Hg3PbTe4 (Pm-3m)

Hg3PbTe4 was derived from PbTe (Fm-3m) by replacing 75% of the Pb by Hg in an ordered pattern.

Method
r2SCAN: meta-GGA DFT (VASP), gave the structure
PBEsol: plane-wave DFT (VASP), relaxed for itself
PET-OMat-S: machine-learned potential, relaxed for itself
MS2: meta-GGA DFT (VASP), relaxed for itself

Computing times, on virtual CPUs of a shared Intel Xeon server
Method | k-points | One run
r2SCAN (VASP) | 6×6×6 | 2.8 min on 1 CPU
PBEsol (VASP) | 6×6×6 | 77 s on 1 CPU
MS2 (VASP) | 6×6×6 | 5.2 min on 1 CPU
HSE06 (VASP) | 3×3×3 | 7.1 min on 2 CPUs
PET-OMat-S | n/a | under 1 s on 1 CPU
One run is the wall time to compute the 8-atom cell from scratch, at fixed geometry with those k-points, plus any analysis of its bands, orbitals and charges, which differs between methods.

A machine-learned potential finds that this structure, once disturbed, distorts and gains at least 84 meV per atom. The density of states is a broadened average over interpolated bands, and can be 20% or more from the value at the Fermi level itself.

Structure
Cubic, Pm-3m (No. 221), with a = 6.216 Å
Te 3c (0, 1/2, 1/2), 1a (0, 0, 0)
Hg 3d (0, 0, 1/2)
Pb 1b (1/2, 1/2, 1/2)

Properties
Property | Method and value
Formation energy (eV/atom) | r2SCAN gives −0.127, PBEsol gives −0.099, PET-OMat-S gives −0.066, MS2 gives −0.108
Volume per atom (Å³) | r2SCAN gives 30.02, PBEsol gives 28.73, PET-OMat-S gives 30.88, MS2 gives 28.56
Bulk modulus (GPa) | r2SCAN gives 48, PBEsol gives 53, PET-OMat-S gives 42
Density of states within 0.4 eV of E_F (states/eV per atom) | r2SCAN gives 0.47, PBEsol gives 0.49, MS2 gives 0.47
Shear modulus (GPa) | r2SCAN gives 16, PBEsol gives 17, PET-OMat-S gives 14
Debye temperature from elasticity (K) | r2SCAN gives 144, PBEsol gives 146, PET-OMat-S gives 135

It has no band gap in r2SCAN, and the states at the Fermi level are mainly Te p.

Stability
At 0 K, local-orbital LDA in the program SIESTA finds it unstable, with imaginary vibration at the zone centre (down to 29i cm⁻¹).